Monoclinic Hf3Nb2N5 from first principles

The starting structure is that of HfN (Fm-3m), with 2/5 of the Hf replaced by Nb in one ordered arrangement.

Structure relaxed by r2SCAN in the program VASP. Relaxed separately: PBEsol (VASP) and the machine-learned potential PET-OMAD-S.

Computing times, on virtual CPUs of a shared Intel Xeon server
Method | k-points | One run
r2SCAN (VASP) | 10×10×10 | 3.2 min on 16 CPUs
PBEsol (VASP) | 10×10×10 | 3.9 min on 8 CPUs
LAK (VASP) | 10×10×10 | 4.6 min on 12 CPUs
PET-OMAD-S | n/a | under 1 s on 1 CPU
One run is the wall time to compute the 10-atom cell from scratch, at fixed geometry with those k-points, plus any analysis of its bands, orbitals and charges, which differs between methods.

The density of states is a broadened average over interpolated bands, and can be 20% or more from the value at the Fermi level itself.

The crystal is monoclinic (C2/m). Its primitive cell in extended XYZ format, in Å:
10
Lattice="0 -3.1623 0 -5.3159 1.5811 -0.0245 -1.4812 1.5811 -6.7015" pbc="T T T"
N -3.399 1.581 -3.363
N -0.94 0 -2.014
N -3.974 0 -0.725
N -2.823 0 -6
N -5.857 0 -4.712
Nb -4.34 1.581 -5.509
Nb -2.457 -1.581 -1.217
Hf 0 0 0
Hf -1.992 0 -3.972
Hf -4.805 0 -2.754

Property | Method and value
Formation energy (eV/atom) | r2SCAN gives −1.706, PBEsol gives −1.702, PET-OMAD-S gives −1.653
Volume per atom (Å³) | r2SCAN gives 11.25, PBEsol gives 11.02, PET-OMAD-S gives 11.07
Bulk modulus (GPa) | PET-OMAD-S gives 253
Density of states at E_F (states/eV per atom) | r2SCAN gives 0.28, PBEsol gives 0.31

It has no band gap in r2SCAN, and the states at the Fermi level are mainly Nb d and Hf d.

At 0 K, PET-OMAD-S finds it unstable, with imaginary vibration in a supercell of 80 atoms (down to 134i cm⁻¹).